Relaxed structures: Ni2Cu3

Biaxial strain was applied to Ni2Cu3 in the (100) plane. Positive strain is tensile. Indices refer to the conventional cell of the ordered crystal (Immm). On the cubic axes of the simpler crystal in which Ni and Cu aren't told apart, (100) is of the type {110}. The atoms and the rest of the lattice relaxed, so that the only stress is the imposed one.

Ni2Cu3 (Immm), spin-polarized, relaxed in PBEsol (our DFT code):
{"group": "Immm", "cell": {"a": 2.478, "b": 3.529, "c": 12.432}, "sites": [["Cu", "2a", 0, 0, 0], ["Cu", "4i", 0, 0, 0.3981], ["Ni", "4i", 0, 0, 0.2018]]}

Ni2Cu3 (Immm), -1% biaxial strain in the (100) plane, spin-polarized, relaxed in PBEsol (our DFT code):
{"group": "Immm", "cell": {"a": 2.499, "b": 3.493, "c": 12.308}, "sites": [["Cu", "2a", 0, 0, 0], ["Cu", "4i", 0, 0, 0.3983], ["Ni", "4i", 0, 0, 0.2015]]}

Ni2Cu3 (Immm), -1% biaxial strain in the (100) plane, spin-polarized, relaxed in r2SCAN (VASP) (doubtful):
{"group": "Immm", "cell": {"a": 2.522, "b": 3.486, "c": 12.415}, "sites": [["Cu", "2a", 0, 0, 0], ["Cu", "4i", 0, 0, 0.3985], ["Ni", "4i", 0, 0, 0.2023]]}

Ni2Cu3 (Immm), -1% biaxial strain in the (100) plane, spin-polarized, relaxed in HSE06 (our DFT code) (doubtful):
{"group": "Immm", "cell": {"a": 2.59, "b": 3.553, "c": 12.702}, "sites": [["Cu", "2a", 0, 0, 0], ["Cu", "4i", 0, 0, 0.3999], ["Ni", "4i", 0, 0, 0.201]]}

Ni2Cu3 (Immm), -1% biaxial strain in the (100) plane, spin-polarized, relaxed in HISS (our DFT code) (doubtful):
{"group": "Immm", "cell": {"a": 2.622, "b": 3.52, "c": 12.863}, "sites": [["Cu", "2a", 0, 0, 0], ["Cu", "4i", 0, 0, 0.4009], ["Ni", "4i", 0, 0, 0.1997]]}

Ni2Cu3 (Immm), +1% biaxial strain in the (100) plane, spin-polarized, relaxed in PBEsol (our DFT code):
{"group": "Immm", "cell": {"a": 2.46, "b": 3.564, "c": 12.557}, "sites": [["Cu", "2a", 0, 0, 0], ["Cu", "4i", 0, 0, 0.3979], ["Ni", "4i", 0, 0, 0.202]]}

Ni2Cu3 (Immm), +1% biaxial strain in the (100) plane, spin-polarized, relaxed in r2SCAN (VASP) (doubtful):
{"group": "Immm", "cell": {"a": 2.48, "b": 3.556, "c": 12.666}, "sites": [["Cu", "2a", 0, 0, 0], ["Cu", "4i", 0, 0, 0.3981], ["Ni", "4i", 0, 0, 0.2027]]}

Ni2Cu3 (Immm), +1% biaxial strain in the (100) plane, spin-polarized, relaxed in HSE06 (our DFT code) (doubtful):
{"group": "Immm", "cell": {"a": 2.54, "b": 3.625, "c": 12.959}, "sites": [["Cu", "2a", 0, 0, 0], ["Cu", "4i", 0, 0, 0.3996], ["Ni", "4i", 0, 0, 0.2013]]}

Ni2Cu3 (Immm), +1% biaxial strain in the (100) plane, spin-polarized, relaxed in HISS (our DFT code) (doubtful):
{"group": "Immm", "cell": {"a": 2.577, "b": 3.591, "c": 13.123}, "sites": [["Cu", "2a", 0, 0, 0], ["Cu", "4i", 0, 0, 0.4007], ["Ni", "4i", 0, 0, 0.1998]]}

Ni2Cu3 (Immm), +2% biaxial strain in the (100) plane, spin-polarized, relaxed in PBEsol (our DFT code):
{"group": "Immm", "cell": {"a": 2.444, "b": 3.599, "c": 12.681}, "sites": [["Cu", "2a", 0, 0, 0], ["Cu", "4i", 0, 0, 0.3977], ["Ni", "4i", 0, 0, 0.2023]]}

Ni2Cu3 (Immm), +2% biaxial strain in the (100) plane, spin-polarized, relaxed in r2SCAN (VASP) (doubtful):
{"group": "Immm", "cell": {"a": 2.462, "b": 3.592, "c": 12.791}, "sites": [["Cu", "2a", 0, 0, 0], ["Cu", "4i", 0, 0, 0.3979], ["Ni", "4i", 0, 0, 0.2029]]}

Ni2Cu3 (Immm), +2% biaxial strain in the (100) plane, spin-polarized, relaxed in HSE06 (our DFT code) (doubtful):
{"group": "Immm", "cell": {"a": 2.522, "b": 3.661, "c": 13.087}, "sites": [["Cu", "2a", 0, 0, 0], ["Cu", "4i", 0, 0, 0.3995], ["Ni", "4i", 0, 0, 0.2015]]}

Ni2Cu3 (Immm), +2% biaxial strain in the (100) plane, spin-polarized, relaxed in HISS (our DFT code) (doubtful):
{"group": "Immm", "cell": {"a": 2.559, "b": 3.627, "c": 13.253}, "sites": [["Cu", "2a", 0, 0, 0], ["Cu", "4i", 0, 0, 0.4007], ["Ni", "4i", 0, 0, 0.1999]]}

Ni2Cu3 (Immm), +2% biaxial strain in the (100) plane, other dimensions held, spin-polarized, relaxed in PBEsol (our DFT code):
{"group": "Immm", "cell": {"a": 2.478, "b": 3.599, "c": 12.681}, "sites": [["Cu", "2a", 0, 0, 0], ["Cu", "4i", 0, 0, 0.3977], ["Ni", "4i", 0, 0, 0.2023]]}

Ni2Cu3 (Immm), +2% biaxial strain in the (100) plane, other dimensions held, spin-polarized, relaxed in r2SCAN (VASP) (doubtful):
{"group": "Immm", "cell": {"a": 2.5, "b": 3.592, "c": 12.791}, "sites": [["Cu", "2a", 0, 0, 0], ["Cu", "4i", 0, 0, 0.398], ["Ni", "4i", 0, 0, 0.2031]]}

Ni2Cu3 (Immm), +2% biaxial strain in the (100) plane, other dimensions held, spin-polarized, relaxed in HSE06 (our DFT code) (doubtful):
{"group": "Immm", "cell": {"a": 2.568, "b": 3.661, "c": 13.087}, "sites": [["Cu", "2a", 0, 0, 0], ["Cu", "4i", 0, 0, 0.3996], ["Ni", "4i", 0, 0, 0.2013]]}

Ni2Cu3 (Immm), +2% biaxial strain in the (100) plane, other dimensions held, spin-polarized, relaxed in HISS (our DFT code) (doubtful):
{"group": "Immm", "cell": {"a": 2.604, "b": 3.627, "c": 13.253}, "sites": [["Cu", "2a", 0, 0, 0], ["Cu", "4i", 0, 0, 0.4008], ["Ni", "4i", 0, 0, 0.1997]]}
